Relaxed structures: CuSbSe

The amount of Mn in CuSbSe was varied, by putting it in place of one Cu atom in cells of 24 and 12 atoms. In each cell the atoms and the lattice relaxed.

Mn substituting for Cu in CuSbSe (P213), 12.5% Mn, spin-polarized, relaxed in PBEsol:
{"group": "R3", "cell": {"a": 8.766, "c": 21.497}, "sites": [["Cu", "3a", 0, 0, 0.3673], ["Cu", "9b", 0.1596, 0.815, 0.7097], ["Cu", "9b", 0.1612, 0.8171, 0.2113], ["Mn", "3a", 0, 0, 0.866], ["Sb", "3a", 0, 0, 0.1903], ["Sb", "3a", 0, 0, 0.691], ["Sb", "9b", 0.0013, 0.2404, 0.9351], ["Sb", "9b", 0.0861, 0.4138, 0.1033], ["Se", "3a", 0, 0, 0.0664], ["Se", "3a", 0, 0, 0.5663], ["Se", "9b", 0.083, 0.6677, 0.9793], ["Se", "9b", 0.0929, 0.6739, 0.4789]]}

Mn substituting for Cu in CuSbSe (P213), 12.5% Mn, spin-polarized, relaxed in r2SCAN (doubtful):
{"group": "R3", "cell": {"a": 8.934, "c": 21.912}, "sites": [["Cu", "3a", 0, 0, 0.3699], ["Cu", "9b", 0.1611, 0.8193, 0.7093], ["Cu", "9b", 0.1645, 0.8233, 0.2108], ["Mn", "3a", 0, 0, 0.8647], ["Sb", "3a", 0, 0, 0.1882], ["Sb", "3a", 0, 0, 0.6875], ["Sb", "9b", 0.0017, 0.2518, 0.4376], ["Sb", "9b", 0.0057, 0.2498, 0.9377], ["Se", "3a", 0, 0, 0.0675], ["Se", "3a", 0, 0, 0.5672], ["Se", "9b", 0.0851, 0.6763, 0.4774], ["Se", "9b", 0.0864, 0.6736, 0.9789]]}

Mn substituting for Cu in CuSbSe (P213), 25% Mn, spin-polarized, relaxed in PBEsol:
{"group": "R3", "cell": {"a": 8.731, "c": 10.752}, "sites": [["Cu", "9b", 0.1618, 0.3451, 0.5795], ["Mn", "3a", 0, 0, 0.2675], ["Sb", "3a", 0, 0, 0.6172], ["Sb", "9b", 0.0934, 0.6684, 0.7963], ["Se", "3a", 0, 0, 0.8657], ["Se", "9b", 0.091, 0.4212, 0.0407]]}

Mn substituting for Cu in CuSbSe (P213), 25% Mn, spin-polarized, relaxed in r2SCAN (doubtful):
{"group": "R3", "cell": {"a": 8.946, "c": 10.999}, "sites": [["Cu", "9b", 0.1649, 0.343, 0.5798], ["Mn", "3a", 0, 0, 0.2695], ["Sb", "3a", 0, 0, 0.6228], ["Sb", "9b", 0.0045, 0.7548, 0.1253], ["Se", "3a", 0, 0, 0.863], ["Se", "9b", 0.0855, 0.4105, 0.0432]]}
